Computed properties of LaZnGa2 (R-3m)

LaZnGa2 was derived from LaAuGa2 (R-3m) by replacing Au by Zn.

Structure relaxed by r2SCAN in our DFT code. Relaxed separately: PBEsol (our DFT code).

Computing times, on virtual CPUs of a shared AMD EPYC server
Method | k-points | One run
r2SCAN (our DFT code) | 10×10×10 | 40 s on 1 CPU
PBEsol (our DFT code) | 10×10×10 | 30 s on 1 CPU
LAK (VASP) | 10×10×10 | not given
HSE06 (our DFT code) | 8×8×8 | 51 s on 4 CPUs
HSE03 (our DFT code) | 8×8×8 | 36 s on 4 CPUs
One run is the wall time to compute the 4-atom cell from scratch, at fixed geometry with those k-points, plus any analysis of its bands, orbitals and charges, which differs between methods.

The plasma energy is the unscreened one, from the bands' slopes on the Fermi surface, which was sampled on a fine grid of its own, and not on the k-mesh. It is not the plasmon's energy, which is shifted by transitions between bands. Among metals that have been measured, Drude fits to optical data mostly come within 10% of such values for simple and noble metals. They are up to about 40% lower for transition metals and their compounds, and lower still for strongly correlated ones. The mean over directions is a root mean square. The resistivity is only the part that phonons cause in a perfect, ordered crystal, by the Boltzmann equation with harmonic phonons and no thermal expansion. In tests, half of 74 compounds measured 1.1 to 2 times r2SCAN's value, or 1.2 to 2.1 times PBEsol's, in part from their defects. A quarter measured more, carbides often several times as much, and a few about a third less than was computed. The mean over directions is the inverse of the mean conductivity, and is near a polycrystal's value.

Method | Formation energy (eV/atom) | Volume per atom (Å³) | Resistivity from phonons at 300 K (mean over directions), in μΩ cm | Drude plasma energy (mean over directions), in eV
r2SCAN | −0.554 | 21.65 | 27.5 | 4.14
PBEsol | −0.497 | 21.00 | 27.4 | 4.09

It has no band gap in r2SCAN, and the states at the Fermi level are mainly La d and Ga p. It has none in HSE06 or HSE03 either.

At 0 K, r2SCAN finds no imaginary vibration in a supercell of 256 atoms.

Trigonal, R-3m (No. 166, hexagonal axes), with a = 4.257 Å, c = 16.554 Å
Ga 6c (0, 0, 0.2148)
La 3a (0, 0, 0)
Zn 3b (0, 0, 1/2)